ScRe5 (C2/m)

ScRe5 was built from ScMo5 (C2/m) by replacing Mo by Re.

Our DFT code relaxed the cell in r2SCAN, with our DFT code's soft PAW datasets, plane waves to 500 eV, Gaussian smearing of 0.1 eV. A copy was also relaxed with the hybrid HSE06 (our DFT code), PBEsol (our DFT code) and the machine-learned potential MACE-MPA-0.

Computing times, on virtual CPUs of a shared AMD EPYC server
Method | k-points | One run
r2SCAN (our DFT code) | 12×12×6 | 1.7 min on 1 CPU
PBEsol (our DFT code) | 12×12×6 | 52 s on 1 CPU
MGGAC (VASP) | 12×12×6 | not given
r2SCAN (our DFT code, second run) | 12×12×6 | 66 s on 4 CPUs
HSE06 (our DFT code) | 10×10×5 | 51 s on 6 CPUs
HISS (our DFT code) | 10×10×5 | 46 s on 6 CPUs
MACE-MPA-0 | n/a | under 1 s on 1 CPU
One run is the wall time to compute the 6-atom cell from scratch, at fixed geometry with those k-points, plus any analysis of its bands, orbitals and charges, which differs between methods.

A machine-learned potential finds that this structure, once disturbed, distorts and gains at least 35 meV per atom. HSE06 tends to make a metal's bands too wide and its moments too large, so a GGA is often nearer to measurement. The density of states is a broadened average over interpolated bands, and can be 20% or more from the value at the Fermi level itself.

The crystal is monoclinic (C2/m). Its primitive cell in POSCAR format:
ScRe5
1.0
4.9572 -1.5464 -0.034
4.9572 1.5464 -0.034
-2.0194 0 6.0024
Sc Re
1 5
Direct
0 0 0
0 0 0.5
0.3325 0.3325 0.1688
0.6675 0.6675 0.8312
0.3263 0.3263 0.6636
0.6737 0.6737 0.3364

Property | r2SCAN | HSE06 | PBEsol | MACE-MPA-0
Formation energy (eV/atom) | 0.038 | 0.021 | 0.083 | 0.056
Volume per atom (Å³) | 15.30 | 15.16 | 15.07 | 15.48
Bulk modulus (GPa) | 292 | n/a | 297 | 325
Density of states at E_F (states/eV per atom) | 0.74 | 0.59 | 0.77 | n/a
Shear modulus (GPa) | 128 | n/a | 125 | 99
Debye temperature from elasticity (K) | 362 | n/a | 357 | 320
Highest phonon at Γ (cm⁻¹) | n/a | n/a | 319 | 292

It has no band gap in r2SCAN, and the states at the Fermi level are mainly Re d. It has none in HSE06 or HISS either.

At 0 K, PBEsol finds no imaginary vibration at the zone centre. In r2SCAN it is unstable against its elements.